Tetragonal CoRh from first principles

CoRh was derived from Rh (Fm-3m) by making a 1 + 1 superlattice of Rh and Co (001) planes.

We optimised the atoms and lattice with plane-wave PBEsol in VASP, keeping the symmetry. We then ran r2SCAN (Quantum ESPRESSO) on the result. For comparison we relaxed it with the machine-learned potential MACE-MPA-0.

Computing times, on virtual CPUs of a shared server
Method | k-points | One run
PBEsol (VASP) | 14×14×10 | not given
r2SCAN (Quantum ESPRESSO) | 14×14×10 | 9.2 min on 4 CPUs
MACE-MPA-0 | n/a | under 1 s on 1 CPU
One run is the wall time to compute the 2-atom cell from scratch, at fixed geometry with those k-points, plus any analysis of its bands, orbitals and charges, which differs between methods.

The plasma energy is the unscreened one, from the bands' slopes on the Fermi surface, which was sampled on a fine grid of its own, and not on the k-mesh. It is not the plasmon's energy, which is shifted by transitions between bands. Among metals that have been measured, Drude fits to optical data mostly come within 10% of such values for simple and noble metals. They are up to about 40% lower for transition metals and their compounds, and lower still for strongly correlated ones. The mean over directions is a root mean square. Bulk CoRh (1 + 1 superlattice) was computed with parallel spins. At its relaxed geometry under PBEsol, the lower of two antiparallel starts ends about 25 meV per magnetic atom lower, so the moment, gap and stability given are not the ground state's.

The crystal is tetragonal (P4/mmm). Its primitive cell in POSCAR format:
CoRh
1.0
2.6016 0 0
0 2.6016 0
0 0 3.5373
Co Rh
1 1
Direct
0 0 0
0.5 0.5 0.5

Property | Method and value
Formation energy (eV/atom) | PBEsol gives 0.082, MACE-MPA-0 gives 0.063
Spin moment per atom (μB) | PBEsol gives 0.77, r2SCAN gives 1.51
Volume per atom (Å³) | PBEsol gives 11.97, MACE-MPA-0 gives 12.85
Drude plasma energy (mean over directions), in eV | PBEsol gives 7.67

It has no band gap in PBEsol, and the states at the Fermi level are mainly Co d and Rh d.

A sample of this composition has been made, with a cell that fits Fm-3m (Koester and Horn, 1952).

At 0 K, MACE-MPA-0 finds no imaginary vibration in a supercell of 64 atoms. In PBEsol it is unstable against its elements.